Relaxed structures: CrFe17Ge6

A second Cr atom was put on Fe sites at different distances from the first, in Cr-doped Fe3Ge. All runs used one cell of 24 atoms, in which the atoms and the lattice relaxed.

CrFe17Ge6 (C2), spin-polarized, relaxed in PBEsol:
{"group": "C2", "cell": {"a": 9.694, "b": 8.778, "c": 6.531, "beta": 97.9}, "sites": [["Cr", "2b", 0, 0.2559, 0.5], ["Fe", "2a", 0, 0.0792, 0], ["Fe", "4c", 0.081, 0.8351, 0.1623], ["Fe", "4c", 0.0811, 0.4983, 0.6629], ["Fe", "4c", 0.0852, 0.9967, 0.671], ["Fe", "4c", 0.0855, 0.336, 0.1712], ["Fe", "4c", 0.1672, 0.5792, 0.3336], ["Fe", "4c", 0.1672, 0.7549, 0.8344], ["Fe", "4c", 0.2476, 0.3357, 0.4943], ["Fe", "4c", 0.2482, 0.9976, 0.9963], ["Ge", "2a", 0, 0.583, 0], ["Ge", "2b", 0, 0.7493, 0.5], ["Ge", "4c", 0.1667, 0.2499, 0.833], ["Ge", "4c", 0.1671, 0.0829, 0.3331]]}

CrFe8Ge3 (C2), close pair, spin-polarized, relaxed in PBEsol:
{"group": "C2", "cell": {"a": 9.697, "b": 8.779, "c": 6.535, "beta": 97.79}, "sites": [["Cr", "4c", 0.0785, 0.664, 0.1567], ["Fe", "2a", 0, 0.4184, 0], ["Fe", "2b", 0, 0.2461, 0.5], ["Fe", "4c", 0.0812, 0.0022, 0.6621], ["Fe", "4c", 0.0855, 0.1632, 0.1715], ["Fe", "4c", 0.0862, 0.5036, 0.6718], ["Fe", "4c", 0.1668, 0.9206, 0.3338], ["Fe", "4c", 0.1688, 0.7457, 0.8319], ["Fe", "4c", 0.2466, 0.1649, 0.495], ["Fe", "4c", 0.2473, 0.5024, 0.9949], ["Ge", "2a", 0, 0.9176, 0], ["Ge", "2b", 0, 0.7498, 0.5], ["Ge", "4c", 0.1658, 0.4169, 0.3332], ["Ge", "4c", 0.166, 0.2506, 0.8339]]}

CrFe8Ge3 (P-1), middle pair, spin-polarized, relaxed in PBEsol:
{"group": "P-1", "cell": {"a": 6.522, "b": 6.541, "c": 6.541, "alpha": 84.45, "beta": 84.14, "gamma": 84.14}, "sites": [["Cr", "2i", 0.0826, 0.9222, 0.2445], ["Fe", "2i", 0.0788, 0.7556, 0.9169], ["Fe", "2i", 0.0894, 0.2514, 0.411], ["Fe", "2i", 0.2453, 0.0826, 0.9211], ["Fe", "2i", 0.2507, 0.412, 0.0878], ["Fe", "2i", 0.2547, 0.5776, 0.4175], ["Fe", "2i", 0.4128, 0.0885, 0.249], ["Fe", "2i", 0.4178, 0.2539, 0.5783], ["Fe", "2i", 0.4203, 0.5837, 0.7462], ["Ge", "2i", 0.0835, 0.417, 0.7513], ["Ge", "2i", 0.2501, 0.9165, 0.5836], ["Ge", "2i", 0.4169, 0.7502, 0.0832]]}

CrFe8Ge3 (C2), far pair, spin-polarized, relaxed in PBEsol:
{"group": "C2", "cell": {"a": 9.676, "b": 8.804, "c": 6.525, "beta": 97.79}, "sites": [["Cr", "4c", 0.1659, 0.0906, 0.3315], ["Fe", "2a", 0, 0.5886, 0], ["Fe", "2b", 0, 0.4113, 0.5], ["Fe", "4c", 0.0809, 0.1688, 0.6612], ["Fe", "4c", 0.0814, 0.8296, 0.1627], ["Fe", "4c", 0.085, 0.332, 0.1692], ["Fe", "4c", 0.0858, 0.6685, 0.6722], ["Fe", "4c", 0.1664, 0.9124, 0.8331], ["Fe", "4c", 0.2475, 0.6694, 0.9955], ["Fe", "4c", 0.2486, 0.3304, 0.4972], ["Ge", "2a", 0, 0.0834, 0], ["Ge", "2b", 0, 0.916, 0.5], ["Ge", "4c", 0.1665, 0.4161, 0.8331], ["Ge", "4c", 0.1668, 0.5824, 0.334]]}
